Relaxed structures: TiPt

Films of TiPt with (100) faces were cut to different thicknesses. Each has the bulk's composition, and bare surfaces. The in-plane lattice was held at the bulk's, and all atoms relaxed.

The (100) surface of TiPt (Pmma), 4.6 Å film, relaxed in PBE (GPAW):
4
Lattice="2.7741 0 0 0 4.8841 0 0 0 15.3145" pbc="T T F"
Pt 0 3.663 6.383
Ti 1.387 1.221 6.691
Ti 1.387 3.663 8.623
Pt 0 1.221 8.931

The (100) surface of TiPt (Pmma), 6.9 Å film, relaxed in PBE (GPAW):
6
Lattice="2.7741 0 0 0 4.8841 0 0 0 17.6289" pbc="T T F"
Ti 1.387 1.314 6.463
Pt 0 3.756 6.553
Pt 0 1.314 8.814
Ti 1.387 3.755 8.814
Pt 0 3.756 11.076
Ti 1.387 1.314 11.166

The (100) surface of TiPt (Pmma), 9.3 Å film, relaxed in PBE (GPAW):
8
Lattice="2.7741 0 0 0 4.8841 0 0 0 19.9434" pbc="T T F"
Pt 0 3.62 6.473
Ti 1.387 1.182 6.553
Ti 1.387 3.392 8.718
Pt 0 0.926 8.874
Pt 0 3.958 11.07
Ti 1.387 1.492 11.225
Ti 1.387 3.702 13.391
Pt 0 1.264 13.471

The (100) surface of TiPt (Pmma), 11.6 Å film, relaxed in PBE (GPAW):
10
Lattice="2.7741 0 0 0 4.8841 0 0 0 22.2578" pbc="T T F"
Ti 1.387 1.342 6.493
Pt 0 3.775 6.562
Pt 0 1.019 8.799
Ti 1.387 3.512 8.808
Ti 1.387 1.606 11.129
Pt 0 4.075 11.129
Pt 0 1.019 13.459
Ti 1.387 3.512 13.45
Pt 0 3.775 15.696
Ti 1.387 1.342 15.765
